InLiS (P4/mmm)

This crystal was derived from InCuO (Cmme; itself made from Cu2O by substitution) by replacing Cu by Au, then replacing Au by Li, then replacing O by S.

Method
The geometry is from PBE (VASP, 520 eV cutoff) under symmetry constraints. Values from the machine-learned potential MACE-MPA-0 and WC (GPAW) follow a separate relaxation.

Computing times, on virtual CPUs of a shared server
Method | k-points | One run
PBE (VASP) | 10×10×7 | not given
WC (GPAW) | 10×10×7 | 79 s on 2 CPUs
MACE-MPA-0 | n/a | under 1 s on 1 CPU
One run is the wall time to compute the 3-atom cell from scratch, at fixed geometry with those k-points, plus any analysis of its bands, orbitals and charges, which differs between methods.

A machine-learned potential finds that this structure, once disturbed, distorts and gains at least 83 meV per atom. The density of states is a broadened average over interpolated bands, and can be 20% or more from the value at the Fermi level itself. PBE: This metal's phonons change too much with the k-mesh or smearing to give. The formation energy's elemental references include the S8 molecule. The Fermi velocity is from interpolated bands, which at times puts it 10 to 20% too low.

Structure
The crystal is tetragonal (P4/mmm). Its primitive cell in POSCAR format:
InLiS
1.0
3.5514 0 0
0 0 3.5514
0 -5.3094 0
S Li In
1 1 1
Direct
0 0.5 0.5
0.5 0 0.5
0 0.5 0

Properties
Formation energy (eV/atom): PBE gives −0.572, MACE-MPA-0 gives −0.543, WC gives −0.584
Volume per atom (Å³): PBE gives 22.32, MACE-MPA-0 gives 22.61, WC gives 21.39
Bulk modulus (GPa): PBE gives 30, MACE-MPA-0 gives 26
Density of states at E_F (states/eV per atom): PBE gives 0.34, WC gives 0.31
Shear modulus (GPa): PBE gives 18, MACE-MPA-0 gives 9
Debye temperature from elasticity (K): PBE gives 252, MACE-MPA-0 gives 186
Mean Fermi velocity (10⁵ m/s): PBE gives 6.3, WC gives 6.7

It has no band gap in PBE, and the states at the Fermi level are mainly S p and In p.

Stability
At 0 K, MACE-MPA-0 finds it unstable, with imaginary vibration at the zone centre (down to 64i cm⁻¹).